Relaxed structures: SrRhPF

In SrRhPF, one Rh atom in 8 was replaced by Ga, In or Ir. All runs used one cell of 32 atoms, in which the atoms and the lattice relaxed.

SrRhPF (P4/nmm), relaxed in r2SCAN:
{"group": "P4/nmm", "origin": 2, "cell": {"a": 4.043, "c": 8.582}, "sites": [["F", "2b", 0.25, 0.75, 0.5], ["P", "2c", 0.25, 0.25, 0.8608], ["Rh", "2a", 0.25, 0.75, 0], ["Sr", "2c", 0.25, 0.25, 0.3354]]}

SrRhPF (P4/nmm), relaxed in PBEsol:
{"group": "P4/nmm", "origin": 2, "cell": {"a": 4.003, "c": 8.525}, "sites": [["F", "2b", 0.25, 0.75, 0.5], ["P", "2c", 0.25, 0.25, 0.8574], ["Rh", "2a", 0.25, 0.75, 0], ["Sr", "2c", 0.25, 0.25, 0.3349]]}

SrRhPF (P4/nmm), relaxed in r2SCAN+SOC:
{"group": "P4/nmm", "origin": 2, "cell": {"a": 4.046, "c": 8.577}, "sites": [["F", "2b", 0.25, 0.75, 0.5], ["P", "2c", 0.25, 0.25, 0.8609], ["Rh", "2a", 0.25, 0.75, 0], ["Sr", "2c", 0.25, 0.25, 0.3354]]}

SrRhPF (P4/nmm), relaxed in HSE06:
{"group": "P4/nmm", "origin": 2, "cell": {"a": 4.03, "c": 8.609}, "sites": [["F", "2b", 0.25, 0.75, 0.5], ["P", "2c", 0.25, 0.25, 0.8629], ["Rh", "2a", 0.25, 0.75, 0], ["Sr", "2c", 0.25, 0.25, 0.3346]]}

SrRhPF (P4/nmm), relaxed in HSE03:
{"group": "P4/nmm", "origin": 2, "cell": {"a": 4.036, "c": 8.604}, "sites": [["F", "2b", 0.25, 0.75, 0.5], ["P", "2c", 0.25, 0.25, 0.8631], ["Rh", "2a", 0.25, 0.75, 0], ["Sr", "2c", 0.25, 0.25, 0.3347]]}

Ga substituting for Rh in SrRhPF (P4/nmm), 1 in 8, relaxed in r2SCAN:
{"group": "I-4m2", "cell": {"a": 8.139, "c": 17.067}, "sites": [["F", "2c", 0, 0.5, 0.25], ["F", "2d", 0, 0.5, 0.75], ["F", "4e", 0, 0, 0.2508], ["F", "8h", 0.2496, 0.2504, 0.75], ["Ga", "2a", 0, 0, 0], ["P", "8i", 0, 0.2503, 0.5691], ["P", "8i", 0, 0.2533, 0.072], ["Rh", "2b", 0, 0, 0.5], ["Rh", "4f", 0, 0.5, 0.5024], ["Rh", "8g", 0.244, 0.244, 0.5], ["Sr", "8i", 0, 0.2493, 0.8322], ["Sr", "8i", 0, 0.2516, 0.3322]]}

Ga substituting for Rh in SrRhPF (P4/nmm), 1 in 8, relaxed in PBEsol:
{"group": "I-4m2", "cell": {"a": 8.071, "c": 16.921}, "sites": [["F", "2c", 0, 0.5, 0.25], ["F", "2d", 0, 0.5, 0.75], ["F", "4e", 0, 0, 0.2505], ["F", "8h", 0.2497, 0.2503, 0.75], ["Ga", "2a", 0, 0, 0], ["P", "8i", 0, 0.2496, 0.5707], ["P", "8i", 0, 0.2546, 0.073], ["Rh", "2b", 0, 0, 0.5], ["Rh", "4f", 0, 0.5, 0.5029], ["Rh", "8g", 0.2447, 0.2447, 0.5], ["Sr", "8i", 0, 0.2492, 0.8324], ["Sr", "8i", 0, 0.2515, 0.3324]]}

Ga substituting for Rh in SrRhPF (P4/nmm), 1 in 8, relaxed in r2SCAN+SOC:
{"group": "I-4m2", "cell": {"a": 8.139, "c": 17.067}, "sites": [["F", "2c", 0, 0.5, 0.25], ["F", "2d", 0, 0.5, 0.75], ["F", "4e", 0, 0, 0.2508], ["F", "8h", 0.2496, 0.2504, 0.75], ["Ga", "2a", 0, 0, 0], ["P", "8i", 0, 0.2504, 0.5691], ["P", "8i", 0, 0.2532, 0.0719], ["Rh", "2b", 0, 0, 0.5], ["Rh", "4f", 0, 0.5, 0.5024], ["Rh", "8g", 0.244, 0.244, 0.5], ["Sr", "8i", 0, 0.2493, 0.8322], ["Sr", "8i", 0, 0.2515, 0.3322]]}

Ga substituting for Rh in SrRhPF (P4/nmm), 1 in 8, relaxed in HSE06:
{"group": "I-4m2", "cell": {"a": 8.166, "c": 16.995}, "sites": [["F", "2c", 0, 0.5, 0.25], ["F", "2d", 0, 0.5, 0.75], ["F", "4e", 0, 0, 0.2515], ["F", "8h", 0.2495, 0.2505, 0.75], ["Ga", "2a", 0, 0, 0], ["P", "8i", 0, 0.2513, 0.5662], ["P", "8i", 0, 0.2532, 0.0712], ["Rh", "2b", 0, 0, 0.5], ["Rh", "4f", 0, 0.5, 0.5021], ["Rh", "8g", 0.2425, 0.2425, 0.5], ["Sr", "8i", 0, 0.2489, 0.8325], ["Sr", "8i", 0, 0.2526, 0.3325]]}

Ga substituting for Rh in SrRhPF (P4/nmm), 1 in 8, relaxed in HSE03:
{"group": "I-4m2", "cell": {"a": 8.166, "c": 17.015}, "sites": [["F", "2c", 0, 0.5, 0.25], ["F", "2d", 0, 0.5, 0.75], ["F", "4e", 0, 0, 0.2513], ["F", "8h", 0.2495, 0.2505, 0.75], ["Ga", "2a", 0, 0, 0], ["P", "8i", 0, 0.2512, 0.5665], ["P", "8i", 0, 0.2537, 0.0712], ["Rh", "2b", 0, 0, 0.5], ["Rh", "4f", 0, 0.5, 0.5021], ["Rh", "8g", 0.2427, 0.2427, 0.5], ["Sr", "8i", 0, 0.249, 0.8325], ["Sr", "8i", 0, 0.2523, 0.3325]]}

In substituting for Rh in SrRhPF (P4/nmm), 1 in 8, relaxed in r2SCAN:
{"group": "I-4m2", "cell": {"a": 8.193, "c": 17.124}, "sites": [["F", "2c", 0, 0.5, 0.25], ["F", "2d", 0, 0.5, 0.75], ["F", "4e", 0, 0, 0.2504], ["F", "8h", 0.2484, 0.2516, 0.75], ["In", "2a", 0, 0, 0], ["P", "8i", 0, 0.2503, 0.5674], ["P", "8i", 0, 0.2659, 0.0764], ["Rh", "2b", 0, 0, 0.5], ["Rh", "4f", 0, 0.5, 0.5027], ["Rh", "8g", 0.2435, 0.2435, 0.5], ["Sr", "8i", 0, 0.2505, 0.8312], ["Sr", "8i", 0, 0.2513, 0.3313]]}

In substituting for Rh in SrRhPF (P4/nmm), 1 in 8, relaxed in PBEsol:
{"group": "I-4m2", "cell": {"a": 8.117, "c": 16.983}, "sites": [["F", "2c", 0, 0.5, 0.25], ["F", "2d", 0, 0.5, 0.75], ["F", "4e", 0, 0, 0.25], ["F", "8h", 0.2486, 0.2514, 0.75], ["In", "2a", 0, 0, 0], ["P", "8i", 0, 0.249, 0.5694], ["P", "8i", 0, 0.2672, 0.0771], ["Rh", "2b", 0, 0, 0.5], ["Rh", "4f", 0, 0.5, 0.5039], ["Rh", "8g", 0.2443, 0.2443, 0.5], ["Sr", "8i", 0, 0.2503, 0.8314], ["Sr", "8i", 0, 0.2512, 0.3316]]}

In substituting for Rh in SrRhPF (P4/nmm), 1 in 8, relaxed in r2SCAN+SOC:
{"group": "I-4m2", "cell": {"a": 8.197, "c": 17.103}, "sites": [["F", "2c", 0, 0.5, 0.25], ["F", "2d", 0, 0.5, 0.75], ["F", "4e", 0, 0, 0.2504], ["F", "8h", 0.2485, 0.2515, 0.75], ["In", "2a", 0, 0, 0], ["P", "8i", 0, 0.2504, 0.5674], ["P", "8i", 0, 0.2658, 0.0763], ["Rh", "2b", 0, 0, 0.5], ["Rh", "4f", 0, 0.5, 0.5026], ["Rh", "8g", 0.2434, 0.2434, 0.5], ["Sr", "8i", 0, 0.2505, 0.8312], ["Sr", "8i", 0, 0.2513, 0.3313]]}

In substituting for Rh in SrRhPF (P4/nmm), 1 in 8, relaxed in HSE06:
{"group": "I-4m2", "cell": {"a": 8.23, "c": 17.036}, "sites": [["F", "2c", 0, 0.5, 0.25], ["F", "2d", 0, 0.5, 0.75], ["F", "4e", 0, 0, 0.2514], ["F", "8h", 0.2483, 0.2517, 0.75], ["In", "2a", 0, 0, 0], ["P", "8i", 0, 0.2516, 0.5642], ["P", "8i", 0, 0.2661, 0.0753], ["Rh", "2b", 0, 0, 0.5], ["Rh", "4f", 0, 0.5, 0.5023], ["Rh", "8g", 0.2416, 0.2416, 0.5], ["Sr", "8i", 0, 0.2499, 0.8313], ["Sr", "8i", 0, 0.2527, 0.3318]]}

In substituting for Rh in SrRhPF (P4/nmm), 1 in 8, relaxed in HSE03:
{"group": "I-4m2", "cell": {"a": 8.235, "c": 17.039}, "sites": [["F", "2c", 0, 0.5, 0.25], ["F", "2d", 0, 0.5, 0.75], ["F", "4e", 0, 0, 0.2512], ["F", "8h", 0.2483, 0.2517, 0.75], ["In", "2a", 0, 0, 0], ["P", "8i", 0, 0.2515, 0.5645], ["P", "8i", 0, 0.2664, 0.0752], ["Rh", "2b", 0, 0, 0.5], ["Rh", "4f", 0, 0.5, 0.5024], ["Rh", "8g", 0.2417, 0.2417, 0.5], ["Sr", "8i", 0, 0.25, 0.8313], ["Sr", "8i", 0, 0.2524, 0.3317]]}

Ir substituting for Rh in SrRhPF (P4/nmm), 1 in 8, relaxed in r2SCAN:
{"group": "I-4m2", "cell": {"a": 8.069, "c": 17.213}, "sites": [["F", "2c", 0, 0.5, 0.25], ["F", "2d", 0, 0.5, 0.75], ["F", "4e", 0, 0, 0.2501], ["F", "8h", 0.2498, 0.2502, 0.25], ["Ir", "2a", 0, 0, 0], ["P", "8i", 0, 0.2492, 0.0704], ["P", "8i", 0, 0.2507, 0.57], ["Rh", "2b", 0, 0, 0.5], ["Rh", "4f", 0, 0.5, 0.5006], ["Rh", "8g", 0.2493, 0.2493, 0], ["Sr", "8i", 0, 0.2495, 0.3325], ["Sr", "8i", 0, 0.2502, 0.8322]]}

Ir substituting for Rh in SrRhPF (P4/nmm), 1 in 8, relaxed in PBEsol:
{"group": "I-4m2", "cell": {"a": 7.97, "c": 17.149}, "sites": [["F", "2c", 0, 0.5, 0.25], ["F", "2d", 0, 0.5, 0.75], ["F", "4e", 0, 0, 0.2501], ["F", "8h", 0.2499, 0.2501, 0.25], ["Ir", "2a", 0, 0, 0], ["P", "8i", 0, 0.2495, 0.0726], ["P", "8i", 0, 0.2505, 0.572], ["Rh", "2b", 0, 0, 0.5], ["Rh", "4f", 0, 0.5, 0.5005], ["Rh", "8g", 0.2496, 0.2496, 0], ["Sr", "8i", 0, 0.2495, 0.3327], ["Sr", "8i", 0, 0.2502, 0.8324]]}

Ir substituting for Rh in SrRhPF (P4/nmm), 1 in 8, relaxed in r2SCAN+SOC:
{"group": "I-4m2", "cell": {"a": 8.063, "c": 17.23}, "sites": [["F", "2c", 0, 0.5, 0.25], ["F", "2d", 0, 0.5, 0.75], ["F", "4e", 0, 0, 0.2502], ["F", "8h", 0.2499, 0.2501, 0.25], ["Ir", "2a", 0, 0, 0], ["P", "8i", 0, 0.2491, 0.0708], ["P", "8i", 0, 0.2508, 0.5699], ["Rh", "2b", 0, 0, 0.5], ["Rh", "4f", 0, 0.5, 0.5006], ["Rh", "8g", 0.2494, 0.2494, 0], ["Sr", "8i", 0, 0.2496, 0.3325], ["Sr", "8i", 0, 0.2501, 0.8322]]}

Ir substituting for Rh in SrRhPF (P4/nmm), 1 in 8, relaxed in HSE06:
{"group": "I-4m2", "cell": {"a": 8.024, "c": 17.317}, "sites": [["F", "2c", 0, 0.5, 0.25], ["F", "2d", 0, 0.5, 0.75], ["F", "4e", 0, 0, 0.2505], ["F", "8h", 0.2499, 0.2501, 0.25], ["Ir", "2a", 0, 0, 0], ["P", "8i", 0, 0.2485, 0.0705], ["P", "8i", 0, 0.2512, 0.5686], ["Rh", "2b", 0, 0, 0.5], ["Rh", "4f", 0, 0.5, 0.5006], ["Rh", "8g", 0.2484, 0.2484, 0], ["Sr", "8i", 0, 0.2495, 0.333], ["Sr", "8i", 0, 0.2502, 0.8325]]}

Ir substituting for Rh in SrRhPF (P4/nmm), 1 in 8, relaxed in HSE03:
{"group": "I-4m2", "cell": {"a": 8.058, "c": 17.246}, "sites": [["F", "2c", 0, 0.5, 0.25], ["F", "2d", 0, 0.5, 0.75], ["F", "4e", 0, 0, 0.2503], ["F", "8h", 0.2499, 0.2501, 0.25], ["Ir", "2a", 0, 0, 0], ["P", "8i", 0, 0.249, 0.0696], ["P", "8i", 0, 0.2513, 0.5685], ["Rh", "2b", 0, 0, 0.5], ["Rh", "4f", 0, 0.5, 0.5007], ["Rh", "8g", 0.2489, 0.2489, 0], ["Sr", "8i", 0, 0.2494, 0.3328], ["Sr", "8i", 0, 0.2502, 0.8325]]}
